Relaxed structures: Mg2HgZn2Te5

The Zn and Hg atoms of Mg2HgZn2Te5 were arranged in different patterns on the sites that they share. All patterns used one cell of 20 atoms with 6 of these sites, and the atoms and the lattice relaxed.

Mg2HgZn2Te5 (Cm), R3m order with 0% unlike pairs, relaxed in PBE (VASP):
{"group": "Cm", "cell": {"a": 7.849, "b": 4.532, "c": 18.71, "beta": 98.04}, "sites": [["Hg", "2a", 0.0007, 0.5, 0.5024], ["Mg", "2a", 0.0972, 0, 0.2912], ["Mg", "2a", 0.4027, 0.5, 0.7082], ["Te", "2a", 0.0521, 0.5, 0.6565], ["Te", "2a", 0.1476, 0, 0.4432], ["Te", "2a", 0.2464, 0.5, 0.2389], ["Te", "2a", 0.3502, 0, 0.0499], ["Te", "2a", 0.4533, 0.5, 0.8607], ["Zn", "2a", 0.1984, 0.5, 0.0939], ["Zn", "2a", 0.3014, 0, 0.9052]]}

Mg2HgZn2Te5 (R3m), R3m order with 25% unlike pairs, relaxed in PBE (VASP):
{"group": "R3m", "cell": {"a": 4.535, "c": 55.518}, "sites": [["Hg", "3a", 0, 0, 0.6997], ["Mg", "3a", 0, 0, 0.1018], ["Mg", "3a", 0, 0, 0.9], ["Te", "3a", 0, 0, 0.1527], ["Te", "3a", 0, 0, 0.347], ["Te", "3a", 0, 0, 0.5492], ["Te", "3a", 0, 0, 0.7512], ["Te", "3a", 0, 0, 0.9508], ["Zn", "3a", 0, 0, 0.2988], ["Zn", "3a", 0, 0, 0.5009]]}

Mg2HgZn2Te5 (R3m), R3m order with 12% unlike pairs, relaxed in PBE (VASP):
{"group": "R3m", "cell": {"a": 4.533, "c": 111.098}, "sites": [["Hg", "3a", 0, 0, 0.6494], ["Hg", "3a", 0, 0, 0.7502], ["Mg", "3a", 0, 0, 0.0493], ["Mg", "3a", 0, 0, 0.4521], ["Mg", "3a", 0, 0, 0.5493], ["Mg", "3a", 0, 0, 0.9484], ["Te", "3a", 0, 0, 0.0238], ["Te", "3a", 0, 0, 0.1275], ["Te", "3a", 0, 0, 0.2247], ["Te", "3a", 0, 0, 0.3258], ["Te", "3a", 0, 0, 0.4268], ["Te", "3a", 0, 0, 0.5239], ["Te", "3a", 0, 0, 0.6236], ["Te", "3a", 0, 0, 0.7245], ["Te", "3a", 0, 0, 0.8257], ["Te", "3a", 0, 0, 0.9229], ["Zn", "3a", 0, 0, 0.1517], ["Zn", "3a", 0, 0, 0.2488], ["Zn", "3a", 0, 0, 0.3498], ["Zn", "3a", 0, 0, 0.8498]]}
